Relaxed structures from a DFT study of Na on Ta's site in LiTaO3 (R3c)

They can include metastable forms and reference structures, such as a clean host or a free molecule. Learned potentials proposed many of the starting structures, and made any amorphous part.

A periodic cell (Li16NaO48Ta15, charge +2, net moment 2 μB), relaxed in HSE06:
80
Lattice="5.1374 -8.8982 0 -5.1374 -8.8982 0 -5.1374 -2.9661 -9.201" pbc="T T T"
Li -7.625 -16.282 -9.107
Li -5.153 -11.878 -9.089
Li -0.129 -11.735 -9.134
Ta -5.228 -6.235 -8.782
Ta -5.082 -14.82 -8.456
Ta -7.771 -10.428 -8.402
Ta -2.539 -10.392 -8.444
O -1.651 -11.806 -7.743
O -4.363 -4.319 -7.724
O -1.579 -15.066 -7.613
O -4.164 -19.419 -7.467
O -4.048 -16.085 -7.471
O -6.742 -15.089 -7.531
O -6.951 -8.866 -7.506
O -1.933 -8.851 -7.452
O -4.115 -7.152 -7.535
O -4.549 -13.298 -7.425
O -6.695 -11.68 -7.423
O -4.195 -10.587 -7.448
Li -2.534 -13.398 -7.143
Li -7.078 -13.442 -6.81
Li -0.021 -9.054 -6.781
Li -5.013 -8.874 -6.844
O -3.932 -4.112 -6.626
Ta -2.44 -16.441 -6.293
Ta -2.511 -7.406 -6.172
Ta -5.08 -11.77 -6.12
Na -0.515 -11.825 -5.956
O -2.758 -14.566 -5.332
O -1.533 -13.769 -5.3
O -3.545 -17.488 -5.187
O -6.225 -13.096 -5.158
O -3.572 -8.671 -5.208
O -6.017 -7.631 -5.205
O -3.185 -5.825 -5.199
O -3.522 -12.026 -5.067
O -5.764 -10.296 -5.149
O -0.827 -10.018 -5.114
O -0.931 -7.447 -5.144
Li -2.614 -10.28 -4.532
Li -5.121 -6.006 -4.531
Li -0.046 -5.908 -4.451
Li -2.472 -19.001 -4.395
Ta -0.068 -8.919 -3.904
Ta -5.084 -8.848 -3.854
Ta -2.484 -4.601 -3.75
Ta -2.641 -13.241 -3.644
O 0.88 -13.507 -3.021
O 1.047 -10.192 -2.967
O 0.72 -7.268 -2.96
O -2.019 -2.922 -2.977
O -1.595 -18.003 -2.899
O -4.324 -13.531 -2.903
O -1.84 -11.754 -2.866
O -4.06 -10.153 -2.91
O -4.507 -7.3 -2.908
O -1.636 -14.591 -2.779
O -1.587 -5.87 -2.832
O -1.606 -9.021 -2.74
Li -5.197 -11.747 -2.522
Li -2.507 -16.325 -2.31
Li 0.078 -11.835 -2.244
Li -2.611 -7.423 -2.141
Ta 2.549 -10.32 -1.583
Ta 0.089 -6.161 -1.555
Ta 0.004 -14.801 -1.548
Ta -2.53 -10.309 -1.517
O 1.894 -8.796 -0.685
O -0.773 -4.55 -0.693
O -0.921 -1.754 -0.657
O -1.011 -16.083 -0.607
O -0.565 -13.257 -0.595
O -3.581 -11.699 -0.639
O 1.563 -11.646 -0.604
O -0.961 -7.331 -0.58
O -3.482 -6.148 -0.613
O -0.941 -10.568 -0.523
O -3.255 -8.861 -0.522
O 1.646 -6.072 -0.546
Li 2.46 -13.371 -0.055

A periodic cell (Li16NaO48Ta15, charge +4), relaxed in DD-RSH-CAM:
80
Lattice="5.1374 -8.8982 0 -5.1374 -8.8982 0 -5.1374 -2.9661 -9.201" pbc="T T T"
Li -5.041 -12.001 -9.162
Li -2.546 -7.458 -9.195
Li -2.68 -16.295 -9.006
Ta -2.631 -10.454 -8.517
Ta -7.468 -10.426 -8.463
Ta -5.228 -5.986 -8.515
Ta -5.152 -14.831 -8.445
O -4.259 -18.809 -8.308
O -1.629 -11.716 -7.726
O -2.026 -8.87 -7.617
O -4.059 -16.059 -7.451
O -4.568 -13.288 -7.499
O -4.288 -10.655 -7.535
O -4.23 -7.314 -7.486
O -6.726 -15.166 -7.435
O -1.586 -14.986 -7.404
O -7.083 -8.874 -7.434
O -6.786 -11.716 -7.335
O -4.339 -4.55 -7.279
Li -5.269 -17.516 -7.185
Li -2.578 -13.281 -7.071
Li -7.537 -13.466 -6.792
Li -5.212 -8.977 -6.788
Na 0.031 -11.212 -6.458
Ta -2.757 -7.53 -6.315
Ta -2.561 -16.309 -6.084
Ta -5.112 -11.864 -6.142
O -4.74 -4.425 -5.933
O -0.872 -9.54 -5.313
O -0.958 -8.103 -5.346
O -3.747 -3.654 -5.326
O -6.126 -13.167 -5.153
O -3.401 -12.089 -5.231
O -5.729 -10.371 -5.155
O -3.631 -8.779 -5.196
O -6.055 -7.648 -5.156
O -3.534 -17.575 -5.08
O -3.113 -14.706 -5.144
O -2.973 -6.099 -5.112
Li -5.12 -14.809 -4.614
Li -4.959 -6.125 -4.619
Li -2.613 -10.301 -4.498
Li -2.433 -19.159 -4.419
Ta -2.812 -13.262 -3.781
Ta -5.141 -8.914 -3.828
Ta -2.529 -4.556 -3.825
Ta 0.092 -8.886 -3.669
O -1.575 -14.534 -3.013
O -1.935 -11.801 -2.954
O -2.008 -2.941 -2.96
O -1.637 -18.093 -2.897
O 1.004 -10.312 -2.926
O -4.535 -7.373 -2.871
O 0.625 -7.249 -2.933
O -1.573 -5.834 -2.852
O 0.992 -13.662 -2.825
O -4.348 -13.417 -2.832
O -4.081 -10.17 -2.848
O -1.553 -9.098 -2.772
Li -2.609 -7.495 -2.501
Li -5.226 -11.704 -2.315
Li 2.539 -7.499 -2.253
Li -0.007 -11.914 -2.242
Ta -0.22 -14.797 -1.695
Ta -2.575 -10.376 -1.49
Ta 2.551 -10.44 -1.547
Ta -0.018 -5.899 -1.525
O -1.188 -16.125 -0.782
O 1.851 -8.877 -0.724
O 1.584 -6.096 -0.663
O -0.628 -13.313 -0.599
O 1.563 -11.708 -0.563
O -0.933 -10.64 -0.562
O -0.981 -7.252 -0.557
O -0.933 -1.737 -0.596
O -3.59 -11.654 -0.502
O -3.142 -8.867 -0.506
O -0.72 -4.426 -0.514
O 1.37 -15.15 -0.273
Li -0.104 -17.665 -0.121

A periodic cell (Li16NaO48Ta15, charge +3, net moment 1 μB), relaxed in DD-RSH-CAM:
80
Lattice="5.1374 -8.8982 0 -5.1374 -8.8982 0 -5.1374 -2.9661 -9.201" pbc="T T T"
Li -2.73 -16.401 -9.135
Li -5.213 -11.906 -9.103
Li -0.064 -11.696 -8.999
Ta -5.293 -6.091 -8.653
Ta -5.139 -14.845 -8.459
Ta -2.611 -10.457 -8.529
Ta -7.783 -10.372 -8.382
O -1.692 -11.794 -7.737
O -4.25 -19.37 -7.591
O -1.996 -8.888 -7.582
O -4.083 -16.087 -7.461
O -6.744 -15.155 -7.476
O -4.575 -13.299 -7.503
O -4.239 -10.617 -7.514
O -7.114 -8.802 -7.461
O -4.228 -7.283 -7.527
O -1.558 -14.954 -7.421
O -6.697 -11.646 -7.425
O -4.212 -4.534 -7.39
Li -5.155 -17.741 -7.113
Li -2.657 -13.335 -7.057
Li -7.345 -13.395 -6.893
Li -5.246 -8.982 -6.851
Ta -2.763 -7.515 -6.343
Ta -5.108 -11.828 -6.183
O -4.565 -4.35 -6.164
Ta -2.554 -16.305 -6.115
Na -0.47 -11.275 -6.088
O -3.711 -3.588 -5.53
O -0.925 -9.417 -5.255
O -1.007 -7.988 -5.262
O -3.089 -14.678 -5.176
O -6.152 -13.153 -5.196
O -3.409 -12.095 -5.231
O -5.749 -10.357 -5.167
O -3.649 -8.764 -5.233
O -6.061 -7.637 -5.162
O -3.037 -6.048 -5.169
O -3.552 -17.514 -5.063
Li -5.062 -14.752 -4.601
Li -2.453 -19.114 -4.461
Li -2.716 -10.312 -4.446
Li -4.995 -6.155 -4.388
Ta -5.141 -8.908 -3.854
Ta -2.499 -4.597 -3.836
Ta -2.762 -13.312 -3.747
Ta 0.086 -8.855 -3.64
O -1.544 -14.533 -2.964
O 0.932 -13.626 -3.006
O -1.92 -11.766 -2.999
O 0.995 -10.315 -2.958
O -2.029 -2.951 -2.981
O -1.64 -18.084 -2.916
O -4.073 -10.181 -2.899
O -4.531 -7.377 -2.911
O 0.675 -7.224 -2.924
O -1.549 -5.832 -2.884
O -4.322 -13.451 -2.835
O -1.536 -9.061 -2.715
Li -5.22 -11.74 -2.452
Li -2.469 -16.284 -2.296
Li -0.041 -11.956 -2.272
Li -2.623 -7.448 -2.169
Ta 0.01 -14.835 -1.579
Ta 2.543 -10.412 -1.565
Ta -2.583 -10.363 -1.5
Ta -0.029 -6.027 -1.489
O -1.084 -16.095 -0.7
O 1.847 -8.851 -0.747
O -0.569 -13.298 -0.619
O 1.572 -11.688 -0.574
O -0.968 -10.653 -0.555
O -0.992 -7.266 -0.554
O -3.495 -6.178 -0.648
O 1.603 -6.088 -0.631
O -0.788 -4.458 -0.576
O -0.937 -1.739 -0.623
O -3.615 -11.679 -0.547
O -3.187 -8.876 -0.537
Li -2.495 -13.393 -0.062

A periodic cell (Li16NaO48Ta15, charge +2), relaxed in DD-RSH-CAM:
80
Lattice="5.1374 -8.8982 0 -5.1374 -8.8982 0 -5.1374 -2.9661 -9.201" pbc="T T T"
Li -5.198 -11.846 -9.127
Li -0.037 -11.705 -9.013
Ta -5.127 -6.117 -8.597
Ta -5.067 -14.801 -8.476
Ta -2.548 -10.463 -8.472
Ta -7.752 -10.384 -8.47
O -1.623 -11.786 -7.707
O -4.148 -19.415 -7.559
O -6.725 -15.125 -7.571
O -1.566 -15.064 -7.561
O -4.04 -16.063 -7.515
O -6.665 -11.63 -7.502
O -1.843 -8.918 -7.454
O -6.985 -8.843 -7.52
O -4.084 -7.317 -7.547
O -4.554 -13.286 -7.433
O -4.166 -10.589 -7.445
O -4.164 -4.698 -7.263
Li -7.383 -13.381 -7.132
Li -2.499 -13.356 -7.106
Li -5.059 -8.915 -6.87
Li 0.034 -9.165 -6.757
Ta -2.471 -16.417 -6.315
Ta -2.457 -7.552 -6.326
Na -0.099 -11.861 -6.152
Ta -5.137 -11.781 -6.152
O -4.388 -5.122 -5.952
O -3.232 -5.681 -5.417
O -2.926 -14.624 -5.282
O -1.748 -13.792 -5.337
O -3.596 -17.458 -5.214
O -6.342 -13.02 -5.213
O -5.758 -10.263 -5.186
O -3.561 -8.65 -5.21
O -6.084 -7.649 -5.188
O -3.606 -12.023 -5.053
O -0.727 -10.102 -5.102
O -1.023 -7.45 -5.12
Li -2.556 -10.318 -4.62
Li -2.464 -18.84 -4.389
Li -0.352 -14.905 -4.444
Li -0.077 -5.999 -4.405
Ta -0.058 -8.928 -3.901
Ta -5.058 -8.849 -3.88
Ta -2.686 -13.186 -3.673
Ta -2.448 -4.467 -3.722
O 0.92 -13.462 -3.087
O 1.102 -10.14 -2.96
O -4.533 -7.262 -2.958
O 0.667 -7.227 -2.954
O -1.57 -17.999 -2.891
O -4.325 -13.492 -2.866
O -1.875 -11.733 -2.868
O -4.065 -10.129 -2.895
O -1.584 -5.79 -2.868
O -1.932 -2.909 -2.869
O -1.611 -14.537 -2.829
O -1.593 -9.023 -2.756
Li -2.538 -16.277 -2.382
Li 0.088 -11.816 -2.274
Li -5.125 -11.744 -2.274
Li -2.572 -7.382 -2.206
Ta 0.009 -14.801 -1.565
Ta 2.617 -10.298 -1.55
Ta -2.532 -10.28 -1.529
Ta 0.106 -6.062 -1.532
O -0.535 -13.228 -0.652
O 1.911 -8.779 -0.668
O -3.457 -6.104 -0.672
O -0.98 -16.059 -0.603
O -3.57 -11.641 -0.608
O 1.577 -11.601 -0.613
O -3.229 -8.82 -0.56
O -0.962 -7.257 -0.606
O 1.685 -6.088 -0.575
O -0.629 -4.441 -0.62
O -0.909 -1.707 -0.578
O -0.951 -10.548 -0.522
Li -2.461 -13.281 -0.082
Li -2.578 -4.424 -0.096

A periodic cell (Li16NaO48Ta15, charge +1, net moment 1 μB), relaxed in DD-RSH-CAM:
80
Lattice="5.1374 -8.8982 0 -5.1374 -8.8982 0 -5.1374 -2.9661 -9.201" pbc="T T T"
Li -2.689 -16.359 -9.195
Li -5.188 -11.897 -9.157
Li -0.106 -11.751 -9.154
Li -2.55 -7.396 -9.126
Ta -5.227 -6.172 -8.643
Ta -5.145 -14.841 -8.481
Ta -2.593 -10.41 -8.497
Ta -7.772 -10.338 -8.411
O -1.73 -11.832 -7.806
O -4.232 -19.282 -7.623
O -4.068 -16.053 -7.486
O -6.758 -15.112 -7.509
O -4.589 -13.285 -7.511
O -4.224 -10.599 -7.486
O -1.926 -8.92 -7.478
O -7.072 -8.784 -7.491
O -4.127 -7.235 -7.51
O -1.543 -14.961 -7.43
O -6.71 -11.626 -7.43
O -4.242 -4.502 -7.382
Li -2.662 -13.362 -7.117
Li -5.104 -17.748 -6.86
Li -7.36 -13.361 -6.938
Li -5.137 -8.893 -6.864
Na -0.355 -11.446 -6.326
Ta -5.136 -11.824 -6.184
Ta -2.533 -7.497 -6.167
Ta -2.533 -16.292 -6.147
O -4.516 -4.444 -6.129
O -3.685 -3.612 -5.523
O -3.575 -17.528 -5.171
O -3.063 -14.685 -5.184
O -6.177 -13.149 -5.203
O -3.462 -12.12 -5.204
O -5.751 -10.346 -5.167
O -3.59 -8.75 -5.195
O -6.052 -7.646 -5.173
O -0.904 -7.558 -5.207
O -3.121 -6.033 -5.101
O -0.891 -10.104 -4.977
Li -5.117 -14.898 -4.684
Li -2.649 -10.412 -4.521
Li -2.508 -19.053 -4.414
Li -4.996 -6.163 -4.402
Ta -5.115 -8.916 -3.862
Ta -0.096 -8.944 -3.888
Ta -2.515 -4.573 -3.825
Ta -2.806 -13.317 -3.728
O -1.562 -14.546 -2.97
O 0.905 -13.582 -2.988
O -2.047 -2.929 -3
O -1.619 -18.054 -2.913
O -1.985 -11.813 -2.909
O -4.112 -10.193 -2.883
O 1.02 -10.203 -2.945
O -4.547 -7.368 -2.908
O 0.644 -7.252 -2.93
O -4.346 -13.455 -2.807
O -1.593 -5.786 -2.824
O -1.622 -9.023 -2.697
Li -0.026 -11.864 -2.356
Li -2.542 -16.335 -2.332
Li -0.118 -2.834 -2.329
Li -2.634 -7.41 -2.172
Ta -0.015 -14.808 -1.583
Ta 2.509 -10.36 -1.578
Ta 0.018 -6.119 -1.559
Ta -2.58 -10.318 -1.524
O -1.08 -16.083 -0.695
O 1.852 -8.817 -0.727
O -3.499 -6.145 -0.677
O -0.607 -13.295 -0.603
O 1.541 -11.669 -0.6
O -0.976 -10.621 -0.561
O -1.002 -7.285 -0.568
O 1.608 -6.083 -0.585
O -0.741 -4.502 -0.573
O -0.969 -1.775 -0.638
O -3.626 -11.644 -0.537
O -3.235 -8.864 -0.519

A periodic cell (Li16NaO48Ta15), relaxed in DD-RSH-CAM:
80
Lattice="5.1374 -8.8982 0 -5.1374 -8.8982 0 -5.1374 -2.9661 -9.201" pbc="T T T"
Li -5.174 -11.885 -9.168
Li -0.09 -11.816 -9.051
Li -2.557 -7.414 -9.134
Ta -5.174 -6.107 -8.555
Ta -5.157 -14.844 -8.476
Ta -2.592 -10.408 -8.492
Ta -7.774 -10.331 -8.427
O -1.737 -11.814 -7.769
O -4.235 -19.222 -7.65
O -4.082 -16.061 -7.479
O -6.774 -15.104 -7.509
O -4.58 -13.282 -7.524
O -4.239 -10.599 -7.507
O -1.923 -8.914 -7.493
O -7.062 -8.784 -7.502
O -4.121 -7.285 -7.5
O -1.574 -14.986 -7.445
O -6.732 -11.633 -7.429
O -4.35 -4.543 -7.385
Li -2.644 -13.347 -7.072
Li -5.132 -17.732 -6.856
Li -7.564 -13.345 -6.928
Li -5.134 -8.907 -6.88
Na -0.231 -11.481 -6.34
Ta -2.537 -16.303 -6.156
Ta -5.155 -11.84 -6.197
Ta -2.527 -7.503 -6.161
O -4.668 -4.517 -6.015
O -3.687 -3.698 -5.451
O -3.564 -17.544 -5.167
O -3.055 -14.688 -5.195
O -6.162 -13.149 -5.204
O -3.463 -12.119 -5.225
O -5.749 -10.344 -5.177
O -3.578 -8.77 -5.195
O -6.047 -7.649 -5.19
O -0.871 -7.584 -5.237
O -3.066 -6.088 -5.059
O -0.867 -10.132 -4.986
Li -2.636 -10.422 -4.552
Li -0.015 -6.002 -4.623
Li -4.972 -6.112 -4.518
Li -2.517 -19.089 -4.417
Ta -0.092 -8.951 -3.896
Ta -5.119 -8.909 -3.868
Ta -2.551 -4.532 -3.858
Ta -2.783 -13.306 -3.755
O -1.562 -14.542 -2.967
O 0.901 -13.576 -2.964
O -2.042 -2.899 -3.002
O -1.619 -18.043 -2.915
O -1.974 -11.801 -2.925
O -4.112 -10.19 -2.883
O 1.021 -10.194 -2.933
O -4.541 -7.36 -2.924
O 0.628 -7.239 -2.937
O -4.328 -13.445 -2.831
O -1.587 -5.757 -2.843
O -1.625 -9.015 -2.715
Li -0.015 -11.851 -2.369
Li -2.571 -16.319 -2.313
Li -0.112 -2.858 -2.261
Li -2.617 -7.377 -2.212
Ta -0.01 -14.816 -1.589
Ta 2.527 -10.362 -1.565
Ta -0.003 -6.072 -1.561
Ta -2.577 -10.313 -1.534
O -1.071 -16.094 -0.688
O 1.856 -8.814 -0.721
O -3.48 -6.136 -0.697
O -0.609 -13.302 -0.598
O 1.54 -11.672 -0.601
O -0.968 -10.619 -0.571
O -1.003 -7.27 -0.573
O 1.617 -6.093 -0.614
O -0.678 -4.449 -0.569
O -0.964 -1.762 -0.632
O -3.606 -11.64 -0.549
O -3.228 -8.86 -0.522
Li 2.51 -13.364 -0.009

A periodic cell (Li16NaO48Ta15, charge -1, net moment 1 μB), relaxed in DD-RSH-CAM:
80
Lattice="5.1374 -8.8982 0 -5.1374 -8.8982 0 -5.1374 -2.9661 -9.201" pbc="T T T"
Li -2.582 -7.433 -9.162
Li -0.031 -11.925 -9.043
Ta -5.144 -14.858 -8.48
Ta -2.593 -10.417 -8.485
Ta -5.088 -5.925 -8.518
Ta -7.759 -10.364 -8.44
O -1.818 -11.848 -7.743
O -4.419 -4.451 -7.728
O -4.207 -19.262 -7.639
O -1.604 -15.05 -7.554
O -4.099 -16.068 -7.468
O -6.785 -15.07 -7.538
O -4.582 -13.293 -7.513
O -4.269 -10.595 -7.523
O -1.965 -8.895 -7.481
O -7.028 -8.822 -7.507
O -4.102 -7.248 -7.529
O -6.765 -11.681 -7.425
Li -7.76 -13.395 -7.058
Li -2.65 -13.405 -7.059
Li -5.108 -8.876 -6.924
Li -0.033 -8.95 -6.798
Na -0.197 -11.655 -6.461
Ta -2.492 -16.311 -6.218
Ta -5.165 -11.846 -6.202
Ta -2.545 -7.437 -6.187
O -2.937 -14.649 -5.262
O -3.543 -17.502 -5.186
O -6.229 -13.1 -5.19
O -3.493 -12.104 -5.229
O -5.747 -10.327 -5.196
O -0.753 -10.064 -5.156
O -3.563 -8.707 -5.193
O -6.021 -7.642 -5.214
O -0.923 -7.505 -5.218
O -3.16 -5.909 -5.191
O -0.094 -13.135 -4.943
O 0.996 -12.453 -4.918
Li -2.537 -10.391 -4.633
Li -5.031 -6.112 -4.453
Li 0.038 -6 -4.526
Li -2.51 -19.053 -4.424
Ta -5.109 -8.918 -3.877
Ta -0.07 -8.924 -3.934
Ta -2.694 -13.316 -3.806
Ta -2.527 -4.57 -3.801
O -1.905 -11.786 -2.991
O 1.025 -10.183 -2.964
O 0.634 -7.243 -2.966
O -2.042 -2.903 -3.013
O -1.626 -18.024 -2.943
O -1.535 -14.56 -2.916
O -4.259 -13.511 -2.934
O -4.108 -10.196 -2.913
O -4.539 -7.371 -2.911
O -1.568 -5.828 -2.869
O -1.62 -9.055 -2.805
O 1.03 -13.628 -2.746
Li 0.031 -11.863 -2.349
Li 2.528 -7.412 -2.314
Li -2.585 -7.444 -2.184
Li -0.072 -2.954 -2.2
Ta -2.555 -10.365 -1.583
Ta 2.53 -10.358 -1.595
Ta 0.01 -14.852 -1.532
Ta 0.013 -6.032 -1.533
O -3.557 -11.734 -0.706
O 1.859 -8.813 -0.734
O -3.45 -6.173 -0.654
O -0.621 -4.428 -0.7
O -0.962 -1.76 -0.707
O -1.035 -16.145 -0.619
O -0.613 -13.335 -0.56
O 1.541 -11.657 -0.61
O -0.939 -10.634 -0.611
O -3.16 -8.869 -0.586
O -0.966 -7.282 -0.575
O 1.66 -6.121 -0.638
Li -2.496 -4.426 -0.051
Li -0.017 -8.932 -0.011

A periodic cell (Li16NaO48Ta15, charge -2), relaxed in DD-RSH-CAM:
80
Lattice="5.1374 -8.8982 0 -5.1374 -8.8982 0 -5.1374 -2.9661 -9.201" pbc="T T T"
Li -7.624 -7.394 -9.174
Li -2.575 -7.415 -9.163
Li 0.071 -11.896 -8.842
Ta -5.126 -14.834 -8.453
Ta -2.463 -10.388 -8.489
Ta -7.723 -10.315 -8.524
Ta -5.106 -5.936 -8.477
O -4.15 -19.394 -7.653
O -4.383 -4.488 -7.68
O -1.686 -11.742 -7.624
O -6.602 -11.618 -7.645
O -7.05 -8.805 -7.553
O -4.129 -16.126 -7.505
O -1.613 -15.072 -7.504
O -6.773 -15.033 -7.499
O -4.568 -13.308 -7.453
O -4.189 -10.471 -7.526
O -1.926 -8.846 -7.483
O -4.097 -7.25 -7.5
Li -7.721 -13.252 -7.109
Li -5.159 -8.777 -6.907
Li -2.318 -13.338 -6.792
Li -0.036 -9.13 -6.79
Ta -5.038 -11.685 -6.358
Ta -2.589 -16.318 -6.182
Na 0.091 -11.907 -6.158
Ta -2.528 -7.387 -6.155
O -2.667 -3.291 -5.356
O -6.515 -12.853 -5.342
O -5.718 -10.272 -5.255
O -3.54 -17.645 -5.211
O -3.253 -14.854 -5.198
O -3.595 -12.11 -5.219
O -0.712 -10.151 -5.163
O -3.548 -8.683 -5.181
O -6.077 -7.639 -5.213
O -0.932 -7.541 -5.168
O -3.217 -5.887 -5.16
O -1.139 -13.372 -5.141
Li -5.173 -5.944 -4.729
Li -2.514 -10.41 -4.627
Li -7.582 -10.308 -4.557
Li 0.161 -6.134 -4.369
Ta -2.499 -13.363 -3.928
Ta -0.034 -9.005 -3.924
Ta -5.11 -8.88 -3.889
Ta -2.635 -4.545 -3.727
O -4.29 -13.614 -2.999
O -1.56 -5.809 -2.95
O -1.619 -18.066 -2.939
O 0.835 -13.498 -2.919
O -1.969 -11.81 -2.936
O 1.038 -10.262 -2.931
O -4.13 -10.184 -2.919
O 0.645 -7.366 -2.924
O -4.538 -7.341 -2.922
O -1.617 -14.665 -2.801
O -1.605 -9.119 -2.828
O -1.972 -3.007 -2.823
Li 2.508 -7.451 -2.336
Li 0.007 -3.054 -2.258
Li -0.062 -11.812 -2.245
Li -2.486 -7.449 -2.209
Ta -0.036 -14.836 -1.572
Ta -2.593 -10.389 -1.588
Ta 2.576 -10.372 -1.558
Ta 0.102 -5.937 -1.606
O -3.577 -11.743 -0.681
O 1.917 -8.82 -0.674
O -1.005 -7.214 -0.711
O -3.469 -6.101 -0.711
O -0.601 -4.421 -0.657
O -0.965 -16.145 -0.585
O -0.611 -13.314 -0.58
O 1.543 -11.647 -0.568
O -0.951 -10.646 -0.613
O -3.164 -8.857 -0.635
O 1.688 -6.127 -0.629
O -0.959 -1.731 -0.615
Li -0.099 -8.865 -0.213

A periodic cell (Li16NaO48Ta15, charge -4), relaxed in DD-RSH-CAM:
80
Lattice="5.1374 -8.8982 0 -5.1374 -8.8982 0 -5.1374 -2.9661 -9.201" pbc="T T T"
Li -5.154 -11.803 -9.19
Li -2.607 -7.457 -9.197
Li -7.645 -7.427 -9.192
Li -0.001 -11.862 -8.936
Ta -5.139 -14.83 -8.485
Ta -7.737 -10.363 -8.488
Ta -2.573 -10.411 -8.483
Ta -5.107 -5.912 -8.484
O -4.198 -19.334 -7.673
O -1.71 -11.763 -7.673
O -4.365 -4.491 -7.676
O -4.12 -16.102 -7.483
O -6.749 -15.068 -7.483
O -1.594 -15.041 -7.465
O -4.529 -13.303 -7.489
O -6.72 -11.648 -7.464
O -4.237 -10.6 -7.52
O -1.955 -8.888 -7.468
O -7.068 -8.817 -7.523
O -4.108 -7.263 -7.517
Li -5.139 -8.897 -6.94
Li -2.449 -13.306 -6.813
Li -0.05 -9.071 -6.772
Li -2.695 -4.317 -6.762
Na -0.005 -11.869 -6.303
Ta -2.581 -16.302 -6.182
Ta -5.141 -11.882 -6.18
Ta -2.553 -7.406 -6.179
O -3.563 -17.605 -5.209
O -3.226 -14.809 -5.196
O -6.105 -13.179 -5.195
O -3.518 -12.076 -5.21
O -5.744 -10.339 -5.197
O -3.575 -8.698 -5.191
O -6.087 -7.641 -5.192
O -0.943 -7.594 -5.19
O -3.188 -5.9 -5.211
O -1.056 -13.287 -5.016
O -0.693 -10.23 -5.027
O -3.37 -3.177 -5.03
Li -2.59 -19.27 -4.636
Li -2.561 -10.403 -4.632
Li -5.113 -5.92 -4.639
Li -0.001 -5.928 -4.476
Ta -2.513 -13.356 -3.897
Ta -5.139 -8.896 -3.865
Ta -0.033 -8.938 -3.89
Ta -2.59 -4.392 -3.885
Li -0.007 -11.862 -3.768
O -1.614 -18.036 -2.9
O -4.24 -13.563 -2.917
O 0.914 -13.593 -2.925
O -1.963 -11.778 -2.933
O -4.117 -10.168 -2.898
O 1.049 -10.204 -2.927
O -4.542 -7.367 -2.907
O 0.648 -7.339 -2.917
O -1.544 -5.784 -2.918
O -1.621 -14.649 -2.785
O -1.606 -9.065 -2.791
O -1.905 -2.965 -2.794
Li -2.544 -7.364 -2.221
Li 2.516 -7.415 -2.215
Li 0.034 -3.004 -2.219
Ta -0.018 -14.799 -1.569
Ta -2.53 -10.383 -1.571
Ta 2.548 -10.408 -1.568
Ta 0.001 -5.928 -1.635
O -3.562 -11.724 -0.682
O 1.903 -8.841 -0.684
O -3.476 -6.116 -0.68
O -1.003 -16.112 -0.601
O -3.176 -8.863 -0.605
O -1.005 -7.22 -0.628
O 1.621 -6.153 -0.626
O -0.614 -4.413 -0.626
O -0.954 -1.707 -0.599
O -0.626 -13.336 -0.517
O 1.596 -11.666 -0.516
O -0.967 -10.576 -0.513

A periodic cell (Li16NaO48Ta15, charge -3, net moment 1 μB), relaxed in DD-RSH-CAM:
80
Lattice="5.1374 -8.8982 0 -5.1374 -8.8982 0 -5.1374 -2.9661 -9.201" pbc="T T T"
Li -5.141 -11.841 -9.171
Li -2.604 -7.466 -9.187
Li -0.032 -11.874 -8.943
Ta -5.148 -14.837 -8.484
Ta -7.757 -10.376 -8.465
Ta -2.578 -10.407 -8.482
Ta -5.087 -5.907 -8.491
O -4.223 -19.32 -7.669
O -1.717 -11.767 -7.678
O -4.356 -4.478 -7.687
O -4.105 -16.076 -7.467
O -6.753 -15.065 -7.487
O -1.582 -15.039 -7.489
O -4.543 -13.287 -7.499
O -4.246 -10.6 -7.515
O -1.953 -8.883 -7.475
O -7.062 -8.818 -7.524
O -4.099 -7.265 -7.523
O -6.738 -11.649 -7.442
Li -2.527 -13.315 -6.919
Li -5.121 -8.898 -6.924
Li -0.056 -9.046 -6.788
Li -2.691 -4.338 -6.784
Na -0.008 -11.856 -6.318
Ta -2.539 -16.313 -6.206
Ta -5.142 -11.878 -6.177
Ta -2.56 -7.414 -6.186
O -3.557 -17.561 -5.205
O -3.109 -14.742 -5.212
O -6.112 -13.175 -5.178
O -3.502 -12.089 -5.213
O -5.745 -10.342 -5.19
O -3.566 -8.706 -5.192
O -6.059 -7.655 -5.203
O -0.936 -7.595 -5.199
O -3.177 -5.898 -5.211
O -1.041 -13.448 -5.137
O -0.672 -10.243 -5.011
O -3.414 -3.162 -5.008
Li -2.543 -10.414 -4.655
Li 2.539 -10.364 -4.619
Li -5.043 -6.022 -4.561
Li -0.057 -5.955 -4.487
Ta -5.137 -8.917 -3.861
Ta -0.034 -8.913 -3.908
Ta -2.598 -4.386 -3.894
Ta -2.643 -13.357 -3.809
Li 0.109 -11.738 -3.583
O -1.9 -11.802 -3.001
O -1.606 -18.037 -2.898
O 0.88 -13.594 -2.947
O -4.264 -13.511 -2.916
O -4.096 -10.18 -2.906
O 1.062 -10.164 -2.919
O -4.555 -7.356 -2.919
O 0.645 -7.284 -2.941
O -1.557 -5.784 -2.898
O -1.651 -14.616 -2.785
O -1.599 -9.057 -2.791
O -1.926 -2.964 -2.789
Li -2.576 -7.369 -2.255
Li 2.505 -7.41 -2.22
Li -0.021 -2.972 -2.184
Ta -0.012 -14.8 -1.56
Ta -2.527 -10.371 -1.575
Ta 2.553 -10.398 -1.56
Ta -0.046 -5.971 -1.588
O -3.551 -11.735 -0.708
O 1.899 -8.826 -0.683
O -3.47 -6.126 -0.685
O -1.019 -16.106 -0.615
O -3.166 -8.869 -0.604
O -1.003 -7.256 -0.6
O 1.61 -6.144 -0.629
O -0.62 -4.414 -0.63
O -0.937 -1.711 -0.615
O -0.617 -13.335 -0.517
O 1.595 -11.655 -0.517
O -0.961 -10.585 -0.534
Li -2.507 -4.436 -0.015
